Relaxed structures: RbLiHgF6

One point defect at a time was put into RbLiHgF6: Li interstitial; F interstitial; Hg interstitial. The perfect cell has 27 atoms. Its lattice was held, and the atoms relaxed.

RbLiHgF6 (P312), relaxed in r2SCAN+SOC:
{"group": "P312", "cell": {"a": 5.391, "c": 6.173}, "sites": [["F", "6l", 0.0081, 0.3794, 0.6866], ["Hg", "1f", "2/3", "1/3", 0.5], ["Li", "1d", "1/3", "2/3", 0.5], ["Rb", "1a", 0, 0, 0]]}

A neutral Li interstitial in RbLiHgF6 (P312), 27-atom cell, relaxed in r2SCAN:
{"group": "R32", "cell": {"a": 9.338, "c": 18.526}, "sites": [["F", "18f", 0.0585, 0.505, 0.4312], ["F", "18f", 0.1024, 0.2124, 0.4425], ["F", "18f", 0.1056, 0.5601, 0.783], ["Hg", "9e", 0, 0.659, 0.5], ["Li", "3b", 0, 0, 0.5], ["Li", "9e", 0, 0.3257, 0.5], ["Rb", "3a", 0, 0, 0], ["Rb", "6c", 0, 0, 0.3215]]}

A neutral Li interstitial in RbLiHgF6 (P312), 27-atom cell, relaxed in PBEsol:
{"group": "R32", "cell": {"a": 9.396, "c": 18.342}, "sites": [["F", "18f", 0.0576, 0.5064, 0.9306], ["F", "18f", 0.1029, 0.2125, 0.9417], ["F", "18f", 0.104, 0.5592, 0.2824], ["Hg", "9d", 0, 0.6602, 0], ["Li", "3a", 0, 0, 0], ["Li", "9d", 0, 0.3269, 0], ["Rb", "3b", 0, 0, 0.5], ["Rb", "6c", 0, 0, 0.1794]]}

A neutral Li interstitial in RbLiHgF6 (P312), 27-atom cell, relaxed in r2SCAN+SOC:
{"group": "R32", "cell": {"a": 9.338, "c": 18.52}, "sites": [["F", "18f", 0.0591, 0.5059, 0.9315], ["F", "18f", 0.1026, 0.2125, 0.9427], ["F", "18f", 0.1057, 0.5606, 0.2829], ["Hg", "9d", 0, 0.6591, 0], ["Li", "3a", 0, 0, 0], ["Li", "9d", 0, 0.3261, 0], ["Rb", "3b", 0, 0, 0.5], ["Rb", "6c", 0, 0, 0.1784]]}

A neutral F interstitial in RbLiHgF6 (P312), 27-atom cell, relaxed in r2SCAN:
28
Lattice="2.6957 -4.6691 -6.1752 -5.3914 0 -6.1752 2.6957 4.6691 -6.1752" pbc="T T T"
F 1.794 -0.022 -14.468
F -0.766 1.573 -14.478
F -0.871 -1.588 -14.435
Rb 0.085 0.011 -12.186
F 3.18 -0.303 -10.851
F -1.364 2.91 -10.683
F -1.643 -2.384 -10.626
F -2.075 0.12 -10.41
F 1.063 -1.803 -10.267
F 1.146 1.875 -10.264
Li -0.084 3.104 -9.375
Li -2.54 -1.466 -9.263
Hg -2.738 1.632 -9.32
Hg 2.875 1.66 -9.263
Hg 0.044 -3.187 -9.205
Li 2.646 -1.625 -9.151
F 2.196 0.055 -8.262
F -1.03 1.822 -8.258
F -0.933 -1.857 -8.116
F -2.886 -0.231 -7.9
F 1.838 -2.636 -7.842
F 1.328 2.906 -7.675
Rb 0.052 0.068 -6.34
Rb -4.885 0.293 -6.175
F 0.827 3.59 -6.175
F -1.811 0.04 -4.09
F 0.877 1.565 -4.057
F 0.979 -1.45 -4.048

A neutral F interstitial in RbLiHgF6 (P312), 27-atom cell, relaxed in PBEsol:
28
Lattice="2.7123 -4.6979 -6.114 -5.4247 0 -6.114 2.7123 4.6979 -6.114" pbc="T T T"
F -0.873 -1.644 -14.259
F 1.807 0.013 -14.311
F -0.814 1.591 -14.309
Rb 0.087 0.007 -12.078
F 3.218 -0.3 -10.729
F -1.39 2.926 -10.571
F -1.644 -2.413 -10.523
F -2.07 0.097 -10.329
F 1.076 -1.796 -10.186
F 1.141 1.887 -10.175
Li -0.088 3.15 -9.261
Li -2.567 -1.482 -9.171
Hg -2.728 1.623 -9.227
Hg 2.868 1.656 -9.171
Hg 0.041 -3.174 -9.115
Li 2.684 -1.651 -9.081
F 2.204 0.045 -8.167
F -1.017 1.83 -8.156
F -0.951 -1.841 -8.013
F 1.839 -2.667 -7.771
F -2.912 -0.218 -7.819
F 1.349 2.937 -7.613
Rb 0.05 0.072 -6.264
Rb -4.914 0.295 -6.114
F 0.863 3.63 -6.114
F -1.86 0.066 -4.084
F 0.971 -1.5 -4.033
F 0.915 1.559 -4.031

A neutral F interstitial in RbLiHgF6 (P312), 27-atom cell, relaxed in r2SCAN+SOC:
28
Lattice="2.6957 -4.6692 -6.1732 -5.3915 0 -6.1732 2.6957 4.6692 -6.1732" pbc="T T T"
F 1.799 -0.021 -14.461
F -0.773 1.576 -14.468
F -0.871 -1.582 -14.436
Rb 0.087 0.008 -12.18
F 3.175 -0.301 -10.848
F -1.366 2.914 -10.675
F -1.642 -2.403 -10.609
F -2.078 0.133 -10.414
F 1.06 -1.811 -10.264
F 1.154 1.872 -10.259
Li -0.083 3.101 -9.37
Li -2.531 -1.462 -9.26
Hg -2.741 1.638 -9.319
Hg 2.879 1.662 -9.26
Hg 0.048 -3.193 -9.2
Li 2.644 -1.622 -9.15
F 2.198 0.064 -8.26
F -1.039 1.824 -8.256
F -0.924 -1.866 -8.105
F -2.902 -0.22 -7.91
F 1.84 -2.64 -7.845
F 1.327 2.9 -7.672
Rb 0.05 0.071 -6.339
Rb -4.889 0.29 -6.173
F 0.824 3.588 -6.173
F 0.979 -1.457 -4.052
F -1.806 0.037 -4.084
F 0.881 1.568 -4.058

A neutral Hg interstitial in RbLiHgF6 (P312), 27-atom cell, relaxed in r2SCAN:
{"group": "R3", "cell": {"a": 9.338, "c": 18.526}, "sites": [["F", "9b", 0.0757, 0.2004, 0.0974], ["F", "9b", 0.0817, 0.1992, 0.7607], ["F", "9b", 0.0897, 0.1943, 0.4081], ["F", "9b", 0.1943, 0.0896, 0.2349], ["F", "9b", 0.1992, 0.0819, 0.8821], ["F", "9b", 0.2004, 0.0756, 0.5456], ["Hg", "3a", 0, 0, 0.3215], ["Hg", "9b", 0, 0.3268, 0.8214], ["Li", "3a", 0, 0, 0.1611], ["Li", "3a", 0, 0, 0.4818], ["Li", "3a", 0, 0, 0.8214], ["Rb", "9b", 0.0001, 0.6311, 0.3214]]}

A neutral Hg interstitial in RbLiHgF6 (P312), 27-atom cell, relaxed in PBEsol:
{"group": "R3", "cell": {"a": 9.396, "c": 18.342}, "sites": [["F", "9b", 0.0752, 0.2004, 0.7753], ["F", "9b", 0.0799, 0.1994, 0.438], ["F", "9b", 0.0879, 0.1936, 0.0857], ["F", "9b", 0.1936, 0.0872, 0.9145], ["F", "9b", 0.1993, 0.0803, 0.5616], ["F", "9b", 0.2001, 0.0746, 0.225], ["Hg", "3a", 0, 0, 0.0001], ["Hg", "9b", 0.0061, 0.3394, 0.1666], ["Li", "3a", 0, 0, 0.1625], ["Li", "3a", 0, 0, 0.4997], ["Li", "3a", 0, 0, 0.8379], ["Rb", "9b", 0.0003, 0.6325, 0.9998]]}

A neutral Hg interstitial in RbLiHgF6 (P312), 27-atom cell, relaxed in r2SCAN+SOC:
{"group": "R3", "cell": {"a": 9.338, "c": 18.52}, "sites": [["F", "9b", 0.0757, 0.2008, 0.7761], ["F", "9b", 0.0825, 0.2, 0.4395], ["F", "9b", 0.0892, 0.194, 0.0865], ["F", "9b", 0.194, 0.0889, 0.9136], ["F", "9b", 0.2, 0.0827, 0.5604], ["F", "9b", 0.2007, 0.0755, 0.224], ["Hg", "3a", 0, 0, 0.0001], ["Hg", "9b", 0.0065, 0.3399, 0.1667], ["Li", "3a", 0, 0, 0.1605], ["Li", "3a", 0, 0, 0.4999], ["Li", "3a", 0, 0, 0.8396], ["Rb", "9b", 0.0001, 0.6312, 0.9999]]}
